Relaxed structures: GaAlN2

In GaAlN2, every Al atom was replaced by Sc or In. Each began in the structure of GaAlN2, and the atoms and the lattice relaxed within its symmetry.

GaAlN2 (P3m1), relaxed in PBEsol (VASP):
{"group": "P3m1", "cell": {"a": 3.147, "c": 10.182}, "sites": [["Al", "1a", 0, 0, 0.503], ["Al", "1b", "1/3", "2/3", 0.7468], ["Ga", "1a", 0, 0, 0.9977], ["Ga", "1b", "1/3", "2/3", 0.2536], ["N", "1a", 0, 0, 0.1899], ["N", "1a", 0, 0, 0.6894], ["N", "1b", "1/3", "2/3", 0.4463], ["N", "1b", "1/3", "2/3", 0.9333]]}

GaInN2 (P3m1), relaxed in PBEsol (VASP):
{"group": "P3m1", "cell": {"a": 3.354, "c": 11.002}, "sites": [["Ga", "1a", 0, 0, 0.0124], ["Ga", "1b", "1/3", "2/3", 0.2425], ["In", "1a", 0, 0, 0.4915], ["In", "1b", "1/3", "2/3", 0.7615], ["N", "1a", 0, 0, 0.1893], ["N", "1a", 0, 0, 0.6862], ["N", "1b", "1/3", "2/3", 0.4174], ["N", "1b", "1/3", "2/3", 0.9591]]}

GaScN2 (P3m1), held on the lattice of GaAlN2, relaxed in PBEsol (VASP):
{"group": "P3m1", "cell": {"a": 3.147, "c": 10.182}, "sites": [["Ga", "1a", 0, 0, 0.0072], ["Ga", "1b", "1/3", "2/3", 0.2434], ["N", "1a", 0, 0, 0.1919], ["N", "1a", 0, 0, 0.6875], ["N", "1b", "1/3", "2/3", 0.4255], ["N", "1b", "1/3", "2/3", 0.9557], ["Sc", "1a", 0, 0, 0.4914], ["Sc", "1b", "1/3", "2/3", 0.7574]]}
